Relaxed structures: AlIr

One point defect at a time was put into AlIr: Ir-on-Al antisite; B interstitial. The perfect cell has 32 atoms. Its lattice was held, and the atoms relaxed.

A neutral Ir-on-Al antisite in AlIr (Pm-3m), 32-atom cell, relaxed in PBE (VASP):
{"group": "Fm-3m", "cell": {"a": 12.066}, "sites": [["Al", "4b", 0, 0, 0.5], ["Al", "8c", 0.25, 0.25, 0.25], ["Al", "24d", 0, 0.25, 0.25], ["Al", "24e", 0, 0, 0.2469], ["Ir", "4a", 0, 0, 0], ["Ir", "32f", 0.1242, 0.1242, 0.3758], ["Ir", "32f", 0.1275, 0.1275, 0.1275]]}

A neutral B interstitial in AlIr (Pm-3m), 32-atom cell, relaxed in PBE (VASP):
{"group": "I4/mmm", "cell": {"a": 8.532, "c": 12.066}, "sites": [["Al", "8i", 0, 0.2484, 0], ["Al", "8j", 0, 0.259, 0.5], ["Al", "16n", 0, 0.2539, 0.244], ["B", "2b", 0, 0, 0.5], ["Ir", "4e", 0, 0, 0.1177], ["Ir", "4e", 0, 0, 0.3459], ["Ir", "8g", 0, 0.5, 0.125], ["Ir", "16m", 0.2471, 0.2471, 0.3743]]}
